Relaxed structures: CaBiSbO4

In CaBiSbO4, a fraction x of the Sb atoms was replaced by P. Every composition used one cell of 14 atoms with 2 of these sites, and the atoms and the lattice relaxed.

CaBiSbO4 (C2/m), relaxed in r2SCAN (VASP):
{"group": "C2/m", "cell": {"a": 11.153, "b": 3.539, "c": 13.074, "beta": 114.33}, "sites": [["Bi", "4i", 0.2058, 0, 0.8603], ["Ca", "2a", 0, 0, 0], ["Ca", "2c", 0, 0, 0.5], ["O", "4i", 0.1316, 0.5, 0.9778], ["O", "4i", 0.1364, 0.5, 0.4934], ["O", "4i", 0.1911, 0, 0.1675], ["O", "4i", 0.2007, 0, 0.6661], ["Sb", "4i", 0.2121, 0, 0.3592]]}

CaBiSbO4 (C2/m), relaxed in PBEsol (VASP):
{"group": "C2/m", "cell": {"a": 11.082, "b": 3.498, "c": 12.977, "beta": 113.54}, "sites": [["Bi", "4i", 0.2069, 0, 0.8609], ["Ca", "2a", 0, 0, 0], ["Ca", "2c", 0, 0, 0.5], ["O", "4i", 0.1311, 0.5, 0.9755], ["O", "4i", 0.1362, 0.5, 0.4876], ["O", "4i", 0.1862, 0, 0.1671], ["O", "4i", 0.196, 0, 0.6632], ["Sb", "4i", 0.2111, 0, 0.3625]]}

Ca2Bi2SbPO8 (Cm), unstable to distortion according to a learned potential, relaxed in PBEsol (VASP):
{"group": "Cm", "cell": {"a": 11.164, "b": 3.412, "c": 13.157, "beta": 110.99}, "sites": [["Bi", "2a", 0.1834, 0, 0.8625], ["Bi", "2a", 0.2551, 0.5, 0.1335], ["Ca", "2a", 0.0389, 0, 0.4828], ["Ca", "2a", 0.471, 0.5, 0.9954], ["O", "2a", 0.1057, 0.5, 0.966], ["O", "2a", 0.1449, 0, 0.1534], ["O", "2a", 0.1763, 0.5, 0.5011], ["O", "2a", 0.1918, 0, 0.6643], ["O", "2a", 0.297, 0.5, 0.8286], ["O", "2a", 0.323, 0.5, 0.3443], ["O", "2a", 0.3383, 0, 0.0154], ["O", "2a", 0.4012, 0, 0.5001], ["P", "2a", 0.279, 0, 0.3953], ["Sb", "2a", 0.2945, 0.5, 0.6574]]}
